Tetragonal PdGaCu2 from first principles

PdGaCu2 was built from PdCdZn2 (P4/mmm; itself made from CuZn by substitution) by replacing Cd by Ga, then replacing Zn by Cu.

Structure relaxed by PBEsol in the program VASP. Relaxed separately: the machine-learned potential PET-OMAD-S.

Computing times, on virtual CPUs of a shared server
Method | k-points | One run
PBEsol (VASP) | 12×12×8 | not given
SCAN (GPAW) | 12×12×8 | 11 min on 2 CPUs
PET-OMAD-S | n/a | under 1 s on 1 CPU
One run is the wall time to compute the 4-atom cell from scratch, at fixed geometry with those k-points, plus any analysis of its bands, orbitals and charges, which differs between methods.

A machine-learned potential finds that this structure, once disturbed, distorts and gains at least 25 meV per atom. The density of states is a broadened average over interpolated bands, and can be 20% or more from the value at the Fermi level itself. The Fermi velocity is from interpolated bands, which at times puts it 10 to 20% too low.

The crystal is tetragonal, P4/mmm (No. 123), with a = 3.117 Å, c = 5.361 Å. Its sites are Cu 2h (1/2, 1/2, 0.241); Pd 1b (0, 0, 1/2); Ga 1a (0, 0, 0).

Property | PBEsol | PET-OMAD-S
Formation energy (eV/atom) | −0.180 | −0.195
Volume per atom (Å³) | 13.02 | 12.98
Density of states at E_F (states/eV per atom) | 0.34 | n/a
Mean Fermi velocity (10⁵ m/s) | 7.8 | n/a

It has no band gap in PBEsol. Local-orbital optB88-vdW in the program CP2K disagrees on the volume per atom, giving 14.09 Å³.

At 0 K, PET-OMAD-S finds it unstable against strain.